Trigonal PbTl2GeTe2 from first principles

The starting structure is that of GaGeTe (R-3m), with half of the Ge replaced by Pb and Ga replaced by Tl in one ordered arrangement.

How was it computed?
VASP relaxed the cell in PBE+D3(BJ), with PBE PAW potentials (Ge_d, Te, Tl_d, Pb_d), a 500 eV cutoff, Gaussian smearing of 0.1 eV.

Computing times, on virtual CPUs of a shared server
Method | k-points | One run
PBE+D3(BJ) (VASP) | 10×10×10 | 3.4 min on 6 CPUs
One run is the wall time to compute the 6-atom cell from scratch, at fixed geometry with those k-points, plus any analysis of its bands, orbitals and charges, which differs between methods.

The density of states is a broadened average over interpolated bands, and can be 20% or more from the value at the Fermi level itself.

Where are the atoms?
{"space_group": "R3m (No. 160, hexagonal axes)", "abc_angstrom": [4.48, 4.48, 36.745], "angles": [90, 90, 120], "sites": [["Ge", "3a", 0, 0, 0.6811], ["Te", "3a", 0, 0, 0.1264], ["Te", "3a", 0, 0, 0.8712], ["Tl", "3a", 0, 0, 0.243], ["Tl", "3a", 0, 0, 0.7547], ["Pb", "3a", 0, 0, 0.3236]]}

What does the calculation predict?
Property | PBE+D3(BJ)
Formation energy (eV/atom) | 0.095
Volume per atom (Å³) | 35.48
Density of states at E_F (states/eV per atom) | 0.16

It has no band gap in PBE+D3(BJ).

What is known of its stability?
In PBE+D3(BJ) it is unstable against its elements.